Relaxed structures from a DFT study of Nb on Hf's site in HfO2 (Pca21)

They can include metastable forms and reference structures, such as a clean host or a free molecule. Learned potentials proposed many of the starting structures, and made any amorphous part.

A periodic cell (Hf31NbO64, charge -2, net moment 1 μB), relaxed in DD-RSH-CAM:
96
Lattice="10.4923 0 0 5.2462 -10.0601 0 5.2462 0 -10.1175" pbc="T T T"
Hf 15.896 -8.883 -10.113
Hf 13.274 -6.212 -10.112
Hf 18.563 -6.231 -10.1
Hf 15.919 -3.854 -10.086
Hf 10.637 -3.82 -10.102
Hf 8.004 -1.092 -10.103
Hf 13.305 -1.146 -10.107
Nb 10.822 -8.897 -9.996
O 14.532 -9.915 -8.861
O 11.883 -0.197 -8.862
O 19.722 -9.883 -8.83
O 11.902 -5.22 -8.849
O 17.152 -5.237 -8.845
O 9.282 -4.847 -8.842
O 14.521 -4.848 -8.844
O 6.576 -0.409 -8.735
O 16.446 -7.901 -8.311
O 8.57 -7.192 -8.287
O 13.846 -7.206 -8.341
O 5.911 -2.933 -8.256
O 11.205 -2.87 -8.299
O 8.589 -2.206 -8.305
O 13.819 -2.2 -8.317
O 11.192 -7.88 -8.208
Hf 12.9 -8.916 -7.663
Hf 18.204 -8.905 -7.604
Hf 10.316 -6.194 -7.563
Hf 15.564 -6.212 -7.589
Hf 7.685 -3.856 -7.576
Hf 12.947 -3.871 -7.575
Hf 5.047 -1.184 -7.568
Hf 10.312 -1.19 -7.584
O 14.328 -9.898 -6.35
O 9.075 -9.885 -6.309
O 6.445 -5.224 -6.304
O 11.694 -5.202 -6.308
O 14.318 -4.859 -6.308
O 9.068 -4.846 -6.306
O 6.444 -0.181 -6.279
O 11.714 -0.196 -6.342
O 7.171 -7.891 -5.808
O 12.414 -7.874 -5.763
O 9.786 -7.197 -5.776
O 15.027 -7.213 -5.807
O 7.162 -2.855 -5.773
O 12.408 -2.853 -5.778
O 4.527 -2.197 -5.752
O 9.788 -2.179 -5.776
Hf 15.909 -8.895 -5.098
Hf 8.038 -1.161 -5.06
Hf 10.685 -8.867 -5.045
Hf 8.038 -6.215 -5.048
Hf 13.304 -6.223 -5.027
Hf 5.422 -3.871 -5.024
Hf 10.668 -3.846 -5.03
Hf 13.293 -1.178 -5.041
O 9.298 -9.891 -3.8
O 14.542 -9.872 -3.818
O 6.711 -5.187 -3.777
O 11.932 -5.199 -3.78
O 14.572 -4.875 -3.76
O 9.31 -4.848 -3.781
O 6.68 -0.171 -3.773
O 11.897 -0.177 -3.814
O 5.964 -7.861 -3.365
O 8.624 -7.222 -3.302
O 5.961 -2.83 -3.253
O 8.592 -2.173 -3.268
O 11.218 -7.873 -3.245
O 13.839 -7.214 -3.239
O 11.209 -2.845 -3.241
O 3.331 -2.174 -3.241
Hf 7.675 -8.86 -2.544
Hf 12.967 -8.893 -2.505
Hf 10.329 -6.202 -2.515
Hf 7.7 -3.828 -2.503
Hf 12.951 -3.846 -2.486
Hf 5.075 -1.158 -2.513
Hf 10.325 -1.147 -2.501
Hf 5.114 -6.265 -2.444
O 14.3 -9.94 -1.31
O 9.094 -9.816 -1.276
O 11.697 -5.208 -1.258
O 6.423 -5.12 -1.257
O 9.059 -4.856 -1.259
O 1.283 -0.212 -1.282
O 6.443 -0.167 -1.259
O 3.82 -4.833 -1.242
O 7.107 -7.684 -0.98
O 12.401 -7.894 -0.715
O 4.525 -7.19 -0.708
O 9.791 -7.19 -0.723
O 1.908 -2.855 -0.691
O 7.144 -2.814 -0.72
O 9.783 -2.197 -0.726
O 4.513 -2.145 -0.73
